Relaxed structures: HfRuCoAl

In HfRuCoAl, one Al atom in 8 was replaced by Zn, Ga or Sn. All runs used one cell of 32 atoms, in which the atoms and the lattice relaxed.

HfRuCoAl (F-43m), relaxed in r2SCAN:
{"group": "F-43m", "cell": {"a": 6.113}, "sites": [["Al", "4b", 0, 0, 0.5], ["Co", "4d", 0.25, 0.25, 0.75], ["Hf", "4a", 0, 0, 0], ["Ru", "4c", 0.25, 0.25, 0.25]]}

HfRuCoAl (F-43m), relaxed in r2SCAN+SOC:
{"group": "F-43m", "cell": {"a": 6.11}, "sites": [["Al", "4b", 0, 0, 0.5], ["Co", "4d", 0.25, 0.25, 0.75], ["Hf", "4a", 0, 0, 0], ["Ru", "4c", 0.25, 0.25, 0.25]]}

HfRuCoAl (F-43m), relaxed in HSE06:
{"group": "F-43m", "cell": {"a": 6.105}, "sites": [["Al", "4b", 0, 0, 0.5], ["Co", "4d", 0.25, 0.25, 0.75], ["Hf", "4a", 0, 0, 0], ["Ru", "4c", 0.25, 0.25, 0.25]]}

Zn substituting for Al in HfRuCoAl (F-43m), 1 in 8, relaxed in r2SCAN:
{"group": "F-43m", "cell": {"a": 12.223}, "sites": [["Al", "4c", 0.25, 0.25, 0.25], ["Al", "24f", 0, 0, 0.25], ["Co", "16e", 0.1238, 0.1238, 0.6238], ["Co", "16e", 0.1253, 0.1253, 0.1253], ["Hf", "4a", 0, 0, 0], ["Hf", "4b", 0, 0, 0.5], ["Hf", "24g", 0.0015, 0.25, 0.75], ["Ru", "16e", 0.1238, 0.1238, 0.8762], ["Ru", "16e", 0.1253, 0.1253, 0.3747], ["Zn", "4d", 0.25, 0.25, 0.75]]}

Zn substituting for Al in HfRuCoAl (F-43m), 1 in 8, relaxed in PBEsol:
{"group": "F-43m", "cell": {"a": 12.171}, "sites": [["Al", "4c", 0.25, 0.25, 0.25], ["Al", "24f", 0, 0, 0.25], ["Co", "16e", 0.1238, 0.1238, 0.6238], ["Co", "16e", 0.1253, 0.1253, 0.1253], ["Hf", "4a", 0, 0, 0], ["Hf", "4b", 0, 0, 0.5], ["Hf", "24g", 0.0016, 0.25, 0.75], ["Ru", "16e", 0.1239, 0.1239, 0.8761], ["Ru", "16e", 0.1253, 0.1253, 0.3747], ["Zn", "4d", 0.25, 0.25, 0.75]]}

Zn substituting for Al in HfRuCoAl (F-43m), 1 in 8, relaxed in r2SCAN+SOC:
{"group": "F-43m", "cell": {"a": 12.219}, "sites": [["Al", "4c", 0.25, 0.25, 0.25], ["Al", "24f", 0, 0, 0.25], ["Co", "16e", 0.1238, 0.1238, 0.6238], ["Co", "16e", 0.1253, 0.1253, 0.1253], ["Hf", "4a", 0, 0, 0], ["Hf", "4b", 0, 0, 0.5], ["Hf", "24g", 0.0015, 0.25, 0.75], ["Ru", "16e", 0.1238, 0.1238, 0.8762], ["Ru", "16e", 0.1252, 0.1252, 0.3748], ["Zn", "4d", 0.25, 0.25, 0.75]]}

Zn substituting for Al in HfRuCoAl (F-43m), 1 in 8, relaxed in HSE06:
{"group": "F-43m", "cell": {"a": 12.214}, "sites": [["Al", "4c", 0.25, 0.25, 0.25], ["Al", "24f", 0, 0, 0.25], ["Co", "16e", 0.1237, 0.1237, 0.6237], ["Co", "16e", 0.1254, 0.1254, 0.1254], ["Hf", "4a", 0, 0, 0], ["Hf", "4b", 0, 0, 0.5], ["Hf", "24g", 0.0015, 0.25, 0.75], ["Ru", "16e", 0.1236, 0.1236, 0.8764], ["Ru", "16e", 0.1253, 0.1253, 0.3747], ["Zn", "4d", 0.25, 0.25, 0.75]]}

Ga substituting for Al in HfRuCoAl (F-43m), 1 in 8, relaxed in r2SCAN:
{"group": "F-43m", "cell": {"a": 12.225}, "sites": [["Al", "4c", 0.25, 0.25, 0.25], ["Al", "24f", 0, 0, 0.25], ["Co", "16e", 0.1245, 0.1245, 0.6245], ["Co", "16e", 0.1251, 0.1251, 0.1251], ["Ga", "4d", 0.25, 0.25, 0.75], ["Hf", "4a", 0, 0, 0], ["Hf", "4b", 0, 0, 0.5], ["Hf", "24g", 0.0004, 0.25, 0.75], ["Ru", "16e", 0.1245, 0.1245, 0.8755], ["Ru", "16e", 0.1252, 0.1252, 0.3748]]}

Ga substituting for Al in HfRuCoAl (F-43m), 1 in 8, relaxed in PBEsol:
{"group": "F-43m", "cell": {"a": 12.173}, "sites": [["Al", "4c", 0.25, 0.25, 0.25], ["Al", "24f", 0, 0, 0.25], ["Co", "16e", 0.1246, 0.1246, 0.6246], ["Co", "16e", 0.1251, 0.1251, 0.1251], ["Ga", "4d", 0.25, 0.25, 0.75], ["Hf", "4a", 0, 0, 0], ["Hf", "4b", 0, 0, 0.5], ["Hf", "24g", 0.0005, 0.25, 0.75], ["Ru", "16e", 0.1245, 0.1245, 0.8755], ["Ru", "16e", 0.1252, 0.1252, 0.3748]]}

Ga substituting for Al in HfRuCoAl (F-43m), 1 in 8, relaxed in r2SCAN+SOC:
{"group": "F-43m", "cell": {"a": 12.22}, "sites": [["Al", "4c", 0.25, 0.25, 0.25], ["Al", "24f", 0, 0, 0.25], ["Co", "16e", 0.1245, 0.1245, 0.6245], ["Co", "16e", 0.1251, 0.1251, 0.1251], ["Ga", "4d", 0.25, 0.25, 0.75], ["Hf", "4a", 0, 0, 0], ["Hf", "4b", 0, 0, 0.5], ["Hf", "24g", 0.0004, 0.25, 0.75], ["Ru", "16e", 0.1245, 0.1245, 0.8755], ["Ru", "16e", 0.1251, 0.1251, 0.3749]]}

Ga substituting for Al in HfRuCoAl (F-43m), 1 in 8, relaxed in HSE06:
{"group": "F-43m", "cell": {"a": 12.21}, "sites": [["Al", "4c", 0.25, 0.25, 0.25], ["Al", "24f", 0, 0, 0.2499], ["Co", "16e", 0.1244, 0.1244, 0.6244], ["Co", "16e", 0.1251, 0.1251, 0.1251], ["Ga", "4d", 0.25, 0.25, 0.75], ["Hf", "4a", 0, 0, 0], ["Hf", "4b", 0, 0, 0.5], ["Hf", "24g", 0.0004, 0.25, 0.75], ["Ru", "16e", 0.1244, 0.1244, 0.8756], ["Ru", "16e", 0.1251, 0.1251, 0.3749]]}

Sn substituting for Al in HfRuCoAl (F-43m), 1 in 8, relaxed in r2SCAN:
{"group": "F-43m", "cell": {"a": 12.277}, "sites": [["Al", "4c", 0.25, 0.25, 0.25], ["Al", "24f", 0, 0, 0.25], ["Co", "16e", 0.1231, 0.1231, 0.6231], ["Co", "16e", 0.1251, 0.1251, 0.1251], ["Hf", "4a", 0, 0, 0], ["Hf", "4b", 0, 0, 0.5], ["Hf", "24g", 0.002, 0.25, 0.25], ["Ru", "16e", 0.1232, 0.1232, 0.8768], ["Ru", "16e", 0.1251, 0.1251, 0.3749], ["Sn", "4d", 0.25, 0.25, 0.75]]}

Sn substituting for Al in HfRuCoAl (F-43m), 1 in 8, relaxed in PBEsol:
{"group": "F-43m", "cell": {"a": 12.226}, "sites": [["Al", "4c", 0.25, 0.25, 0.25], ["Al", "24f", 0, 0, 0.25], ["Co", "16e", 0.1232, 0.1232, 0.6232], ["Co", "16e", 0.1251, 0.1251, 0.1251], ["Hf", "4a", 0, 0, 0], ["Hf", "4b", 0, 0, 0.5], ["Hf", "24g", 0.0019, 0.25, 0.25], ["Ru", "16e", 0.1231, 0.1231, 0.8769], ["Ru", "16e", 0.1251, 0.1251, 0.3749], ["Sn", "4d", 0.25, 0.25, 0.75]]}

Sn substituting for Al in HfRuCoAl (F-43m), 1 in 8, relaxed in r2SCAN+SOC:
{"group": "F-43m", "cell": {"a": 12.272}, "sites": [["Al", "4c", 0.25, 0.25, 0.25], ["Al", "24f", 0, 0, 0.25], ["Co", "16e", 0.1231, 0.1231, 0.6231], ["Co", "16e", 0.1251, 0.1251, 0.1251], ["Hf", "4a", 0, 0, 0], ["Hf", "4b", 0, 0, 0.5], ["Hf", "24g", 0.002, 0.25, 0.25], ["Ru", "16e", 0.1232, 0.1232, 0.8768], ["Ru", "16e", 0.125, 0.125, 0.375], ["Sn", "4d", 0.25, 0.25, 0.75]]}

Sn substituting for Al in HfRuCoAl (F-43m), 1 in 8, relaxed in HSE06:
{"group": "F-43m", "cell": {"a": 12.26}, "sites": [["Al", "4c", 0.25, 0.25, 0.25], ["Al", "24f", 0, 0, 0.2499], ["Co", "16e", 0.1231, 0.1231, 0.6231], ["Co", "16e", 0.125, 0.125, 0.125], ["Hf", "4a", 0, 0, 0], ["Hf", "4b", 0, 0, 0.5], ["Hf", "24g", 0.002, 0.25, 0.25], ["Ru", "16e", 0.1233, 0.1233, 0.8767], ["Ru", "16e", 0.125, 0.125, 0.375], ["Sn", "4d", 0.25, 0.25, 0.75]]}
